Hexagonal LuNi2Al3 from first principles

The starting structure is Materials Project mp-1189515.

VASP relaxed the atoms and the lattice in PBE, with PBE PAW potentials (Al, Ni_pv, Lu_3), a 520 eV cutoff, Gaussian smearing of 0.1 eV and 4×4×7 k-points along the computed cell's own vectors. The spins are collinear and spin–orbit coupling is left out, so no moment has an orbital part. An atom's moment is the part within a sphere round it, so the atoms' moments needn't add up to the cell's.

Computing times, on virtual CPUs of a shared Intel Xeon server
Method | k-points | Work | Runs | Total CPU time
PBE (VASP) | 4×4×7 | 1 cell of 18 atoms, relaxed | 4 | 1.7 h
A total includes any relaxation, mostly from another method's geometry, and further runs for band edges, spin states, other properties or references, whose cells and meshes can differ.

The PBE formation energy is against the pure elements, each relaxed by the same method, and has no fitted corrections. In a test on known compounds, such values lay typically 0.05 eV per atom from measured enthalpies, and over 0.18 in one case of ten. It doesn't show whether the crystal is stable against other compounds.

Property | Method and value
Net spin moment of the 18-atom cell | PBE gives 0.00 μB
Formation energy | PBE gives −0.654 eV/atom
Volume | PBE gives 15.52 Å³ per atom

In PBE the state given has no atom with a moment of 0.1 μB or more, and no gap or one of under 0.1 eV. Its spins started with sizes of 1.5 μB on Ni. The crystal was first relaxed from a start with parallel spins, and two other patterns of signs were then tried at that geometry. Both ended with much the same moments as the first. An order that wasn't tried may lie lower. The relaxation kept the symmetry of the atoms and their starting spins. Any distortions of under 0.02 Å were then averaged out.

The crystal is hexagonal, P6/mmm (No. 191), with a = 8.921 Å, c = 4.052 Å. These and the sites are of the conventional cell, and the computed one has 18 atoms.

Element | Site | Position | Spin moment in PBE (μB)
Al | 3f | 0, 1/2, 0 | 0.00
Al | 6k | 0, 0.2977, 1/2 | 0.00
Ni | 6l | 0.1815, 0.3631, 0 | 0.00
Lu | 1a | 0, 0, 0 | 0.00
Lu | 2d | 1/3, 2/3, 1/2 | 0.00